Relaxed structures: Co4Ni3

One point defect at a time was put into Co4Ni3: Co vacancy (next to 9 Co and 3 Ni); Ni-on-Co antisite (next to 7 Co and 5 Ni); Ni vacancy. The perfect cell has 28 atoms. Its lattice was held, and the atoms relaxed.

A neutral Co vacancy (next to 9 Co and 3 Ni) in Co4Ni3 (P63/m), 28-atom cell, spin-polarized, relaxed in r2SCAN:
{"group": "P-6", "cell": {"a": 6.551, "c": 7.98}, "sites": [["Co", "1d", "1/3", "2/3", 0.5], ["Co", "2i", "2/3", "1/3", 0.2517], ["Co", "3j", 0.4791, 0.0926, 0], ["Co", "3k", 0.4785, 0.0935, 0.5], ["Co", "6l", 0.1001, 0.621, 0.2469], ["Ni", "3j", 0.0507, 0.8104, 0], ["Ni", "3k", 0.048, 0.81, 0.5], ["Ni", "6l", 0.2372, 0.0489, 0.2491]]}

A neutral Co vacancy (next to 9 Co and 3 Ni) in Co4Ni3 (P63/m), 28-atom cell, spin-polarized, relaxed in PBEsol:
{"group": "P-6", "cell": {"a": 6.506, "c": 7.932}, "sites": [["Co", "1b", 0, 0, 0.5], ["Co", "2h", "1/3", "2/3", 0.2508], ["Co", "3j", 0.1452, 0.4259, 0], ["Co", "3k", 0.1447, 0.4268, 0.5], ["Co", "6l", 0.0474, 0.8135, 0.2478], ["Ni", "3j", 0.4244, 0.2824, 0], ["Ni", "3k", 0.4271, 0.2861, 0.5], ["Ni", "6l", 0.4759, 0.0948, 0.249]]}

A neutral Ni-on-Co antisite (next to 7 Co and 5 Ni) in Co4Ni3 (P63/m), 28-atom cell, spin-polarized, relaxed in r2SCAN:
28
Lattice="6.5514 0 0 -3.2757 5.6737 0 0 0 7.9798" pbc="T T T"
Ni 2.808 0.53 0.997
Ni 0.459 1.35 0.997
Co 4.676 2.174 0.997
Co 2.332 2.973 0.997
Co -0.003 3.789 0.997
Ni -2.36 4.6 0.997
Ni 1.866 5.404 0.997
Ni 1.404 0.276 2.995
Ni 5.623 1.066 2.99
Co 3.28 1.891 2.985
Co 0.936 2.706 2.995
Co -1.406 3.503 2.995
Ni 2.814 4.332 2.993
Co 0.463 5.132 3.002
Co 2.825 0.542 4.987
Ni 0.463 1.343 4.987
Co 4.673 2.17 4.987
Co 2.342 2.963 4.987
Co 0.004 3.779 4.987
Ni -2.338 4.605 4.987
Ni 1.883 5.397 4.987
Ni 1.404 0.276 6.979
Ni 5.623 1.066 6.984
Co 3.28 1.891 6.99
Co 0.936 2.706 6.979
Co -1.406 3.503 6.979
Ni 2.814 4.332 6.982
Co 0.463 5.132 6.972

A neutral Ni-on-Co antisite (next to 7 Co and 5 Ni) in Co4Ni3 (P63/m), 28-atom cell, spin-polarized, relaxed in PBEsol:
28
Lattice="6.5058 0 0 -3.2529 5.6342 0 0 0 7.9324" pbc="T T T"
Ni 2.796 0.534 0.992
Ni 0.464 1.348 0.992
Co 4.648 2.161 0.992
Co 2.318 2.952 0.992
Co -0.001 3.757 0.992
Ni -2.338 4.555 0.992
Ni 1.851 5.368 0.992
Ni 1.4 0.265 2.978
Ni 5.58 1.076 2.973
Co 3.256 1.88 2.978
Co 0.936 2.688 2.975
Co -1.392 3.478 2.977
Ni 2.783 4.294 2.976
Co 0.456 5.098 2.984
Co 2.801 0.531 4.958
Ni 0.47 1.339 4.958
Co 4.643 2.158 4.958
Co 2.319 2.941 4.958
Co 0.004 3.751 4.958
Ni -2.325 4.557 4.958
Ni 1.853 5.369 4.958
Ni 1.4 0.265 6.938
Ni 5.58 1.076 6.942
Co 3.256 1.88 6.938
Co 0.936 2.688 6.941
Co -1.392 3.478 6.939
Ni 2.783 4.294 6.939
Co 0.456 5.098 6.932

A neutral Ni vacancy in Co4Ni3 (P63/m), 28-atom cell, spin-polarized, relaxed in r2SCAN:
27
Lattice="6.5514 0 0 -3.2757 5.6737 0 0 0 7.9798" pbc="T T T"
Co 2.786 0.507 0.997
Ni 0.473 1.316 0.997
Co 4.668 2.163 0.997
Co 2.365 2.981 0.997
Co 0.003 3.769 0.997
Ni 1.902 5.395 0.997
Ni 1.395 0.256 2.979
Ni 5.626 1.064 2.976
Co 3.277 1.897 3.002
Co 0.944 2.698 2.987
Co -1.42 3.531 2.956
Ni 2.831 4.334 2.975
Co 0.465 5.13 2.988
Co 2.8 0.549 4.987
Ni 0.448 1.348 4.987
Co 4.682 2.183 4.987
Co 2.327 2.989 4.987
Co -0.014 3.789 4.987
Ni -2.355 4.615 4.987
Ni 1.88 5.42 4.987
Ni 1.395 0.256 6.996
Ni 5.626 1.064 6.998
Co 3.277 1.897 6.972
Co 0.944 2.698 6.988
Co -1.42 3.531 7.018
Ni 2.831 4.334 6.999
Co 0.465 5.13 6.986

A neutral Ni vacancy in Co4Ni3 (P63/m), 28-atom cell, spin-polarized, relaxed in PBEsol:
27
Lattice="6.5058 0 0 -3.2529 5.6342 0 0 0 7.9324" pbc="T T T"
Co 2.795 0.502 0.992
Ni 0.484 1.322 0.992
Co 4.635 2.166 0.992
Co 2.325 2.951 0.992
Co -0.013 3.752 0.992
Ni 1.879 5.371 0.992
Ni 1.398 0.243 2.954
Ni 5.585 1.074 2.964
Co 3.251 1.881 2.973
Co 0.939 2.688 2.969
Co -1.414 3.5 2.95
Ni 2.805 4.293 2.954
Co 0.457 5.096 2.973
Co 2.785 0.538 4.958
Ni 0.465 1.345 4.958
Co 4.645 2.165 4.958
Co 2.312 2.958 4.958
Co -0.011 3.758 4.958
Ni -2.333 4.566 4.958
Ni 1.855 5.377 4.958
Co 3.251 1.881 6.942
Co 0.939 2.688 6.946
Co 0.457 5.096 6.942
Ni 1.398 0.243 6.961
Ni 5.585 1.074 6.952
Co -1.414 3.5 6.965
Ni 2.805 4.293 6.962
